Relaxed structures: Ge3Si5

A uniaxial stress strained Ge3Si5 along [0001]. Positive strain is tensile. Indices refer to the conventional cell of the ordered crystal (R3m). On the cubic axes of the simpler crystal in which Si and Ge aren't told apart, [0001] is of the type <111>. The atoms and the rest of the lattice relaxed, so that the only stress is the imposed one.

Ge3Si5 (R3m), relaxed in HSE06 (our DFT code):
{"group": "R3m", "cell": {"a": 3.906, "c": 38.283}, "sites": [["Ge", "3a", 0, 0, 0.1258], ["Ge", "3a", 0, 0, 0.4364], ["Ge", "3a", 0, 0, 0.9378], ["Si", "3a", 0, 0, 0.1885], ["Si", "3a", 0, 0, 0.3737], ["Si", "3a", 0, 0, 0.6257], ["Si", "3a", 0, 0, 0.6872], ["Si", "3a", 0, 0, 0.8749]]}

Ge3Si5 (R3m), relaxed in optPBE-vdW (VASP):
{"group": "R3m", "cell": {"a": 3.946, "c": 38.667}, "sites": [["Ge", "3a", 0, 0, 0.0621], ["Ge", "3a", 0, 0, 0.5637], ["Ge", "3a", 0, 0, 0.8742], ["Si", "3a", 0, 0, 0.1251], ["Si", "3a", 0, 0, 0.3129], ["Si", "3a", 0, 0, 0.3742], ["Si", "3a", 0, 0, 0.6265], ["Si", "3a", 0, 0, 0.8113]]}

Ge3Si5 (R3m), relaxed in HSE12s (our DFT code):
{"group": "R3m", "cell": {"a": 3.903, "c": 38.245}, "sites": [["Ge", "3a", 0, 0, 0.1257], ["Ge", "3a", 0, 0, 0.4364], ["Ge", "3a", 0, 0, 0.9379], ["Si", "3a", 0, 0, 0.1885], ["Si", "3a", 0, 0, 0.3737], ["Si", "3a", 0, 0, 0.6257], ["Si", "3a", 0, 0, 0.6872], ["Si", "3a", 0, 0, 0.8749]]}

Ge3Si5 (R3m), relaxed in LDA (CP2K):
{"group": "R3m", "cell": {"a": 3.862, "c": 37.799}, "sites": [["Ge", "3a", 0, 0, 0.0622], ["Ge", "3a", 0, 0, 0.5634], ["Ge", "3a", 0, 0, 0.8744], ["Si", "3a", 0, 0, 0.1251], ["Si", "3a", 0, 0, 0.3128], ["Si", "3a", 0, 0, 0.3744], ["Si", "3a", 0, 0, 0.6262], ["Si", "3a", 0, 0, 0.8116]]}

Ge3Si5 (R3m), -1.6% uniaxial strain along [0001], relaxed in HSE06 (our DFT code):
{"group": "R3m", "cell": {"a": 3.917, "c": 37.67}, "sites": [["Ge", "3a", 0, 0, 0.0619], ["Ge", "3a", 0, 0, 0.5634], ["Ge", "3a", 0, 0, 0.8744], ["Si", "3a", 0, 0, 0.1253], ["Si", "3a", 0, 0, 0.3126], ["Si", "3a", 0, 0, 0.3745], ["Si", "3a", 0, 0, 0.6266], ["Si", "3a", 0, 0, 0.8113]]}

Ge3Si5 (R3m), -1.6% uniaxial strain along [0001], relaxed in PBEsol (our DFT code):
{"group": "R3m", "cell": {"a": 3.912, "c": 37.577}, "sites": [["Ge", "3a", 0, 0, 0.1256], ["Ge", "3a", 0, 0, 0.4366], ["Ge", "3a", 0, 0, 0.9381], ["Si", "3a", 0, 0, 0.1888], ["Si", "3a", 0, 0, 0.3734], ["Si", "3a", 0, 0, 0.6255], ["Si", "3a", 0, 0, 0.6874], ["Si", "3a", 0, 0, 0.8747]]}

Ge3Si5 (R3m), -1.6% uniaxial strain along [0001], relaxed in r2SCAN (our DFT code):
{"group": "R3m", "cell": {"a": 3.916, "c": 37.632}, "sites": [["Ge", "3a", 0, 0, 0.062], ["Ge", "3a", 0, 0, 0.5634], ["Ge", "3a", 0, 0, 0.8745], ["Si", "3a", 0, 0, 0.1253], ["Si", "3a", 0, 0, 0.3126], ["Si", "3a", 0, 0, 0.3745], ["Si", "3a", 0, 0, 0.6265], ["Si", "3a", 0, 0, 0.8113]]}

Ge3Si5 (R3m), -1.6% uniaxial strain along [0001], relaxed in optPBE-vdW (VASP):
{"group": "R3m", "cell": {"a": 3.956, "c": 38.049}, "sites": [["Ge", "3a", 0, 0, 0.0619], ["Ge", "3a", 0, 0, 0.5635], ["Ge", "3a", 0, 0, 0.8744], ["Si", "3a", 0, 0, 0.1253], ["Si", "3a", 0, 0, 0.3126], ["Si", "3a", 0, 0, 0.3744], ["Si", "3a", 0, 0, 0.6267], ["Si", "3a", 0, 0, 0.8111]]}

Ge3Si5 (R3m), -1.6% uniaxial strain along [0001], relaxed in HSE12s (our DFT code):
{"group": "R3m", "cell": {"a": 3.913, "c": 37.634}, "sites": [["Ge", "3a", 0, 0, 0.1255], ["Ge", "3a", 0, 0, 0.4366], ["Ge", "3a", 0, 0, 0.9381], ["Si", "3a", 0, 0, 0.1887], ["Si", "3a", 0, 0, 0.3734], ["Si", "3a", 0, 0, 0.6255], ["Si", "3a", 0, 0, 0.6874], ["Si", "3a", 0, 0, 0.8747]]}

Ge3Si5 (R3m), -0.8% uniaxial strain along [0001], relaxed in HSE06 (our DFT code):
{"group": "R3m", "cell": {"a": 3.912, "c": 37.976}, "sites": [["Ge", "3a", 0, 0, 0.1257], ["Ge", "3a", 0, 0, 0.4365], ["Ge", "3a", 0, 0, 0.9379], ["Si", "3a", 0, 0, 0.1886], ["Si", "3a", 0, 0, 0.3735], ["Si", "3a", 0, 0, 0.6256], ["Si", "3a", 0, 0, 0.6873], ["Si", "3a", 0, 0, 0.8748]]}

Ge3Si5 (R3m), -0.8% uniaxial strain along [0001], relaxed in PBEsol (our DFT code):
{"group": "R3m", "cell": {"a": 3.907, "c": 37.883}, "sites": [["Ge", "3a", 0, 0, 0.062], ["Ge", "3a", 0, 0, 0.5635], ["Ge", "3a", 0, 0, 0.8743], ["Si", "3a", 0, 0, 0.1252], ["Si", "3a", 0, 0, 0.3127], ["Si", "3a", 0, 0, 0.3744], ["Si", "3a", 0, 0, 0.6265], ["Si", "3a", 0, 0, 0.8113]]}

Ge3Si5 (R3m), -0.8% uniaxial strain along [0001], relaxed in r2SCAN (our DFT code):
{"group": "R3m", "cell": {"a": 3.911, "c": 37.938}, "sites": [["Ge", "3a", 0, 0, 0.1256], ["Ge", "3a", 0, 0, 0.4365], ["Ge", "3a", 0, 0, 0.9379], ["Si", "3a", 0, 0, 0.1886], ["Si", "3a", 0, 0, 0.3736], ["Si", "3a", 0, 0, 0.6256], ["Si", "3a", 0, 0, 0.6873], ["Si", "3a", 0, 0, 0.8748]]}

Ge3Si5 (R3m), -0.8% uniaxial strain along [0001], relaxed in optPBE-vdW (VASP):
{"group": "R3m", "cell": {"a": 3.951, "c": 38.358}, "sites": [["Ge", "3a", 0, 0, 0.062], ["Ge", "3a", 0, 0, 0.5636], ["Ge", "3a", 0, 0, 0.8743], ["Si", "3a", 0, 0, 0.1252], ["Si", "3a", 0, 0, 0.3128], ["Si", "3a", 0, 0, 0.3743], ["Si", "3a", 0, 0, 0.6266], ["Si", "3a", 0, 0, 0.8112]]}

Ge3Si5 (R3m), -0.8% uniaxial strain along [0001], relaxed in HSE12s (our DFT code):
{"group": "R3m", "cell": {"a": 3.908, "c": 37.94}, "sites": [["Ge", "3a", 0, 0, 0.062], ["Ge", "3a", 0, 0, 0.5635], ["Ge", "3a", 0, 0, 0.8744], ["Si", "3a", 0, 0, 0.1252], ["Si", "3a", 0, 0, 0.3127], ["Si", "3a", 0, 0, 0.3744], ["Si", "3a", 0, 0, 0.6264], ["Si", "3a", 0, 0, 0.8114]]}

Ge3Si5 (R3m), +0.8% uniaxial strain along [0001], relaxed in HSE06 (our DFT code):
{"group": "R3m", "cell": {"a": 3.902, "c": 38.589}, "sites": [["Ge", "3a", 0, 0, 0.1258], ["Ge", "3a", 0, 0, 0.4363], ["Ge", "3a", 0, 0, 0.9378], ["Si", "3a", 0, 0, 0.1884], ["Si", "3a", 0, 0, 0.3737], ["Si", "3a", 0, 0, 0.6258], ["Si", "3a", 0, 0, 0.6871], ["Si", "3a", 0, 0, 0.875]]}

Ge3Si5 (R3m), +0.8% uniaxial strain along [0001], relaxed in PBEsol (our DFT code):
{"group": "R3m", "cell": {"a": 3.896, "c": 38.494}, "sites": [["Ge", "3a", 0, 0, 0.0622], ["Ge", "3a", 0, 0, 0.5637], ["Ge", "3a", 0, 0, 0.8741], ["Si", "3a", 0, 0, 0.125], ["Si", "3a", 0, 0, 0.3129], ["Si", "3a", 0, 0, 0.3742], ["Si", "3a", 0, 0, 0.6263], ["Si", "3a", 0, 0, 0.8115]]}

Ge3Si5 (R3m), +0.8% uniaxial strain along [0001], relaxed in r2SCAN (our DFT code):
{"group": "R3m", "cell": {"a": 3.901, "c": 38.55}, "sites": [["Ge", "3a", 0, 0, 0.0622], ["Ge", "3a", 0, 0, 0.5636], ["Ge", "3a", 0, 0, 0.8742], ["Si", "3a", 0, 0, 0.125], ["Si", "3a", 0, 0, 0.3129], ["Si", "3a", 0, 0, 0.3743], ["Si", "3a", 0, 0, 0.6262], ["Si", "3a", 0, 0, 0.8116]]}

Ge3Si5 (R3m), +0.8% uniaxial strain along [0001], relaxed in optPBE-vdW (VASP):
{"group": "R3m", "cell": {"a": 3.942, "c": 38.977}, "sites": [["Ge", "3a", 0, 0, 0.0622], ["Ge", "3a", 0, 0, 0.5638], ["Ge", "3a", 0, 0, 0.8741], ["Si", "3a", 0, 0, 0.125], ["Si", "3a", 0, 0, 0.313], ["Si", "3a", 0, 0, 0.3741], ["Si", "3a", 0, 0, 0.6264], ["Si", "3a", 0, 0, 0.8114]]}

Ge3Si5 (R3m), +0.8% uniaxial strain along [0001], relaxed in HSE12s (our DFT code):
{"group": "R3m", "cell": {"a": 3.898, "c": 38.552}, "sites": [["Ge", "3a", 0, 0, 0.1258], ["Ge", "3a", 0, 0, 0.4363], ["Ge", "3a", 0, 0, 0.9378], ["Si", "3a", 0, 0, 0.1884], ["Si", "3a", 0, 0, 0.3738], ["Si", "3a", 0, 0, 0.6258], ["Si", "3a", 0, 0, 0.6871], ["Si", "3a", 0, 0, 0.875]]}

Ge3Si5 (R3m), +1.6% uniaxial strain along [0001], relaxed in HSE06 (our DFT code):
{"group": "R3m", "cell": {"a": 3.897, "c": 38.895}, "sites": [["Ge", "3a", 0, 0, 0.0623], ["Ge", "3a", 0, 0, 0.5638], ["Ge", "3a", 0, 0, 0.8741], ["Si", "3a", 0, 0, 0.1249], ["Si", "3a", 0, 0, 0.313], ["Si", "3a", 0, 0, 0.3741], ["Si", "3a", 0, 0, 0.6262], ["Si", "3a", 0, 0, 0.8116]]}

Ge3Si5 (R3m), +1.6% uniaxial strain along [0001], relaxed in PBEsol (our DFT code):
{"group": "R3m", "cell": {"a": 3.891, "c": 38.8}, "sites": [["Ge", "3a", 0, 0, 0.0623], ["Ge", "3a", 0, 0, 0.5638], ["Ge", "3a", 0, 0, 0.874], ["Si", "3a", 0, 0, 0.1249], ["Si", "3a", 0, 0, 0.313], ["Si", "3a", 0, 0, 0.3741], ["Si", "3a", 0, 0, 0.6262], ["Si", "3a", 0, 0, 0.8116]]}

Ge3Si5 (R3m), +1.6% uniaxial strain along [0001], relaxed in r2SCAN (our DFT code):
{"group": "R3m", "cell": {"a": 3.896, "c": 38.856}, "sites": [["Ge", "3a", 0, 0, 0.1259], ["Ge", "3a", 0, 0, 0.4363], ["Ge", "3a", 0, 0, 0.9377], ["Si", "3a", 0, 0, 0.1883], ["Si", "3a", 0, 0, 0.3739], ["Si", "3a", 0, 0, 0.6258], ["Si", "3a", 0, 0, 0.687], ["Si", "3a", 0, 0, 0.8751]]}

Ge3Si5 (R3m), +1.6% uniaxial strain along [0001], relaxed in optPBE-vdW (VASP):
{"group": "R3m", "cell": {"a": 3.938, "c": 39.286}, "sites": [["Ge", "3a", 0, 0, 0.0623], ["Ge", "3a", 0, 0, 0.5639], ["Ge", "3a", 0, 0, 0.874], ["Si", "3a", 0, 0, 0.1249], ["Si", "3a", 0, 0, 0.3131], ["Si", "3a", 0, 0, 0.374], ["Si", "3a", 0, 0, 0.6264], ["Si", "3a", 0, 0, 0.8115]]}

Ge3Si5 (R3m), +1.6% uniaxial strain along [0001], relaxed in HSE12s (our DFT code):
{"group": "R3m", "cell": {"a": 3.894, "c": 38.858}, "sites": [["Ge", "3a", 0, 0, 0.0623], ["Ge", "3a", 0, 0, 0.5638], ["Ge", "3a", 0, 0, 0.8741], ["Si", "3a", 0, 0, 0.1249], ["Si", "3a", 0, 0, 0.313], ["Si", "3a", 0, 0, 0.3741], ["Si", "3a", 0, 0, 0.6262], ["Si", "3a", 0, 0, 0.8117]]}

Ge3Si5 (R3m), +1.6% uniaxial strain along [0001], relaxed in LDA (CP2K):
{"group": "R3m", "cell": {"a": 3.852, "c": 38.404}, "sites": [["Ge", "3a", 0, 0, 0.0623], ["Ge", "3a", 0, 0, 0.5636], ["Ge", "3a", 0, 0, 0.8742], ["Si", "3a", 0, 0, 0.1249], ["Si", "3a", 0, 0, 0.313], ["Si", "3a", 0, 0, 0.3742], ["Si", "3a", 0, 0, 0.626], ["Si", "3a", 0, 0, 0.8118]]}

Ge3Si5 (R3m), +1.6% uniaxial strain along [0001], other dimensions held, relaxed in HSE06 (our DFT code):
{"group": "R3m", "cell": {"a": 3.906, "c": 38.895}, "sites": [["Ge", "3a", 0, 0, 0.0623], ["Ge", "3a", 0, 0, 0.5637], ["Ge", "3a", 0, 0, 0.8741], ["Si", "3a", 0, 0, 0.1249], ["Si", "3a", 0, 0, 0.313], ["Si", "3a", 0, 0, 0.3741], ["Si", "3a", 0, 0, 0.6262], ["Si", "3a", 0, 0, 0.8116]]}

Ge3Si5 (R3m), +1.6% uniaxial strain along [0001], other dimensions held, relaxed in PBEsol (our DFT code):
{"group": "R3m", "cell": {"a": 3.901, "c": 38.8}, "sites": [["Ge", "3a", 0, 0, 0.0623], ["Ge", "3a", 0, 0, 0.5638], ["Ge", "3a", 0, 0, 0.8741], ["Si", "3a", 0, 0, 0.1249], ["Si", "3a", 0, 0, 0.313], ["Si", "3a", 0, 0, 0.3742], ["Si", "3a", 0, 0, 0.6262], ["Si", "3a", 0, 0, 0.8116]]}

Ge3Si5 (R3m), +1.6% uniaxial strain along [0001], other dimensions held, relaxed in r2SCAN (our DFT code):
{"group": "R3m", "cell": {"a": 3.906, "c": 38.856}, "sites": [["Ge", "3a", 0, 0, 0.0623], ["Ge", "3a", 0, 0, 0.5637], ["Ge", "3a", 0, 0, 0.8741], ["Si", "3a", 0, 0, 0.1249], ["Si", "3a", 0, 0, 0.313], ["Si", "3a", 0, 0, 0.3742], ["Si", "3a", 0, 0, 0.6261], ["Si", "3a", 0, 0, 0.8117]]}

Ge3Si5 (R3m), +1.6% uniaxial strain along [0001], other dimensions held, relaxed in optPBE-vdW (VASP):
{"group": "R3m", "cell": {"a": 3.946, "c": 39.286}, "sites": [["Ge", "3a", 0, 0, 0.126], ["Ge", "3a", 0, 0, 0.4361], ["Ge", "3a", 0, 0, 0.9378], ["Si", "3a", 0, 0, 0.1885], ["Si", "3a", 0, 0, 0.3736], ["Si", "3a", 0, 0, 0.6259], ["Si", "3a", 0, 0, 0.687], ["Si", "3a", 0, 0, 0.8751]]}

Ge3Si5 (R3m), +1.6% uniaxial strain along [0001], other dimensions held, relaxed in HSE12s (our DFT code):
{"group": "R3m", "cell": {"a": 3.903, "c": 38.858}, "sites": [["Ge", "3a", 0, 0, 0.1259], ["Ge", "3a", 0, 0, 0.4363], ["Ge", "3a", 0, 0, 0.9377], ["Si", "3a", 0, 0, 0.1884], ["Si", "3a", 0, 0, 0.3738], ["Si", "3a", 0, 0, 0.6259], ["Si", "3a", 0, 0, 0.687], ["Si", "3a", 0, 0, 0.8751]]}
